Relaxed structures: In5Ga2N7

The amount of Ge in In5Ga2N7 was varied, by putting it in place of one In atom (site 5 of 5) in cells of 42 and 14 atoms. In each cell the atoms and the lattice relaxed.

Ge substituting for In (site 5 of 5) in In5Ga2N7 (R3m), 6.67% Ge, relaxed in PBEsol (Quantum ESPRESSO):
42
Lattice="0.0007 -5.9096 0.0006 -5.1189 2.9554 -0.0011 1.7032 -0.9833 -19.5717" pbc="T T T"
In -3.405 -3.932 -19.552
In -0.003 -3.949 -19.551
In -1.719 -0.978 -19.552
N -1.692 -2.943 -18.748
N -3.432 0.012 -18.748
N -0.003 -0.018 -18.748
Ga -0.002 -5.891 -16.837
Ga -1.723 -2.962 -16.837
Ga -3.4 -0.007 -16.838
N -3.415 -1.968 -16.295
N -1.709 0.987 -16.295
N -0.002 -1.968 -16.099
In -3.415 -1.968 -14.161
Ge -0.002 -1.968 -14.172
In -1.709 0.987 -14.161
N -0.002 -3.739 -13.492
N -1.536 -1.083 -13.492
N -3.588 1.872 -13.493
In -0.002 -3.913 -11.284
In -1.687 -0.996 -11.284
In -3.436 1.959 -11.285
N -0.001 -5.887 -10.521
N -1.726 -2.964 -10.521
N -3.396 -0.009 -10.522
In -0.001 -5.903 -8.356
In -1.713 -2.957 -8.357
In -3.409 -0.002 -8.357
N -3.413 -1.968 -7.568
N -0.001 -1.969 -7.583
N -1.708 0.986 -7.568
In -3.412 -1.969 -5.425
In -0.001 -1.969 -5.434
In -1.707 0.985 -5.425
N 0 -3.937 -4.644
N -1.705 -0.985 -4.64
N -3.415 1.97 -4.645
Ga 0 -3.939 -2.721
Ga -1.705 -0.985 -2.716
Ga -3.414 1.97 -2.722
N 0.003 -5.908 -2.135
N -1.706 -2.958 -2.136
N -3.414 0.002 -2.136

Ge substituting for In (site 5 of 5) in In5Ga2N7 (R3m), 20% Ge, relaxed in PBEsol (Quantum ESPRESSO):
14
Lattice="-3.4063 0 0 1.7031 -2.9499 0 1.7031 0.9833 19.302" pbc="T T T"
In 0 0 0.085
N 0 -1.967 0.905
Ga 0 -1.967 2.806
N -1.703 -0.983 3.423
Ge -1.703 -0.983 5.343
N 0 0 5.822
In 0 0 8.065
N 0 -1.967 8.844
In 0 -1.967 11.001
N 1.703 -0.983 11.794
In 1.703 -0.983 13.934
N 0 0 14.728
Ga 0 0 16.648
N 0 -1.967 17.239
